Relaxed structures: CuSn2As3

In CuSn2As3, every Sn atom was replaced by Ge or Pb. Each began in the structure of CuSn2As3, and the atoms and the lattice relaxed within its symmetry.

CuSn2As3 (Cc), relaxed in r2SCAN+SOC:
{"group": "Cc", "cell": {"a": 7.212, "b": 12.487, "c": 7.229, "beta": 109.63}, "sites": [["As", "4a", 0.0911, 0.0686, 0.3449], ["As", "4a", 0.1049, 0.2373, 0.8761], ["As", "4a", 0.1456, 0.4171, 0.3744], ["Cu", "4a", 0.4988, 0.4197, 0.4993], ["Sn", "4a", 0.4747, 0.0821, 0.485], ["Sn", "4a", 0.4938, 0.2552, 0.9861]]}

CuPb2As3 (Cc), relaxed in r2SCAN+SOC:
{"group": "Cc", "cell": {"a": 7.402, "b": 12.781, "c": 7.38, "beta": 110.08}, "sites": [["As", "4a", 0.0839, 0.0614, 0.3372], ["As", "4a", 0.1016, 0.2317, 0.8797], ["As", "4a", 0.1563, 0.4162, 0.3804], ["Cu", "4a", 0.4989, 0.4209, 0.4996], ["Pb", "4a", 0.476, 0.082, 0.4846], ["Pb", "4a", 0.492, 0.2579, 0.9844]]}

CuGe2As3 (Cc), held on the lattice of CuSn2As3, relaxed in r2SCAN:
{"group": "Cc", "cell": {"a": 7.216, "b": 12.492, "c": 7.232, "beta": 109.68}, "sites": [["As", "4a", 0.104, 0.0784, 0.3579], ["As", "4a", 0.1101, 0.2454, 0.8701], ["As", "4a", 0.1282, 0.4177, 0.3686], ["Cu", "4a", 0.4971, 0.4182, 0.4983], ["Ge", "4a", 0.476, 0.0825, 0.4852], ["Ge", "4a", 0.4935, 0.2519, 0.9857]]}

CuGe2As3 (Cc), held on the lattice of CuSn2As3, relaxed in PBEsol:
{"group": "Cc", "cell": {"a": 7.2, "b": 12.447, "c": 7.201, "beta": 109.94}, "sites": [["As", "4a", 0.1018, 0.0763, 0.3562], ["As", "4a", 0.1091, 0.2442, 0.8712], ["As", "4a", 0.1314, 0.4174, 0.3701], ["Cu", "4a", 0.4966, 0.4179, 0.4974], ["Ge", "4a", 0.4768, 0.0822, 0.4853], ["Ge", "4a", 0.4931, 0.2525, 0.9857]]}
